Relaxed structures: InAs

In InAs, one As atom in 18 was replaced by N or Te. All runs used one cell of 36 atoms, in which the atoms and the lattice relaxed.

N substituting for As in InAs (P3m1), 1 in 18, relaxed in PBEsol (VASP):
{"group": "R3m", "cell": {"a": 12.757, "c": 20.968}, "sites": [["As", "3a", 0, 0, 0.4319], ["As", "3a", 0, 0, 0.7634], ["As", "9b", 0.2157, 0.1079, 0.2599], ["As", "9b", 0.2178, 0.1089, 0.9357], ["As", "9b", 0.2217, 0.4434, 0.2644], ["As", "18c", 0.0005, 0.3284, 0.0972], ["In", "3a", 0, 0, 0.2033], ["In", "3a", 0, 0, 0.5571], ["In", "3a", 0, 0, 0.8873], ["In", "9b", 0.1925, 0.0963, 0.0626], ["In", "9b", 0.2197, 0.1098, 0.3867], ["In", "9b", 0.2217, 0.4434, 0.389], ["In", "18c", 0.0026, 0.3351, 0.5563], ["N", "3a", 0, 0, 0.0968]]}

Te substituting for As in InAs (P3m1), 1 in 18, relaxed in PBEsol (VASP):
{"group": "R3m", "cell": {"a": 13.053, "c": 21.109}, "sites": [["As", "3a", 0, 0, 0.4293], ["As", "3a", 0, 0, 0.7642], ["As", "9b", 0.2204, 0.4408, 0.9303], ["As", "9b", 0.221, 0.1105, 0.597], ["As", "9b", 0.2218, 0.4436, 0.5951], ["As", "18c", 0.0014, 0.3364, 0.0973], ["In", "3a", 0, 0, 0.2351], ["In", "3a", 0, 0, 0.5553], ["In", "3a", 0, 0, 0.8902], ["In", "9b", 0.213, 0.426, 0.7195], ["In", "9b", 0.2214, 0.1107, 0.7231], ["In", "9b", 0.2221, 0.1111, 0.3892], ["In", "18c", 0.0018, 0.3342, 0.223], ["Te", "3a", 0, 0, 0.0974]]}
